Relaxed structures: Sr5S4Se

In Sr5S4Se, every S atom was replaced by O or Te. Each began in the structure of Sr5S4Se, and the atoms and the lattice relaxed within its symmetry.

Sr5S4Se (C2/m), relaxed in r2SCAN (VASP):
{"group": "C2/m", "cell": {"a": 14.292, "b": 4.308, "c": 10.558, "beta": 119.49}, "sites": [["S", "4i", 0.0993, 0.5, 0.9005], ["S", "4i", 0.2005, 0, 0.2981], ["Se", "2c", 0, 0, 0.5], ["Sr", "2a", 0, 0, 0], ["Sr", "4i", 0.103, 0.5, 0.3965], ["Sr", "4i", 0.2019, 0, 0.8045]]}

Sr5O4Se (C2/m), relaxed in PBEsol (VASP):
{"group": "C2/m", "cell": {"a": 12.279, "b": 3.73, "c": 9.766, "beta": 117.04}, "sites": [["O", "4i", 0.1013, 0.5, 0.906], ["O", "4i", 0.1797, 0, 0.2542], ["Se", "2c", 0, 0, 0.5], ["Sr", "2a", 0, 0, 0], ["Sr", "4i", 0.0983, 0.5, 0.3464], ["Sr", "4i", 0.2101, 0, 0.823]]}

Sr5O4Se (C2/m), relaxed in r2SCAN (VASP):
{"group": "C2/m", "cell": {"a": 12.37, "b": 3.763, "c": 9.838, "beta": 116.95}, "sites": [["O", "4i", 0.1014, 0.5, 0.9064], ["O", "4i", 0.1794, 0, 0.2539], ["Se", "2c", 0, 0, 0.5], ["Sr", "2a", 0, 0, 0], ["Sr", "4i", 0.098, 0.5, 0.3459], ["Sr", "4i", 0.2104, 0, 0.8233]]}

Sr5Te4Se (C2/m), relaxed in r2SCAN (VASP):
{"group": "C2/m", "cell": {"a": 15.546, "b": 4.682, "c": 11.487, "beta": 119.52}, "sites": [["Se", "2c", 0, 0, 0.5], ["Sr", "2a", 0, 0, 0], ["Sr", "4i", 0.094, 0.5, 0.4053], ["Sr", "4i", 0.1961, 0, 0.7906], ["Te", "4i", 0.1018, 0.5, 0.9001], ["Te", "4i", 0.1985, 0, 0.3035]]}
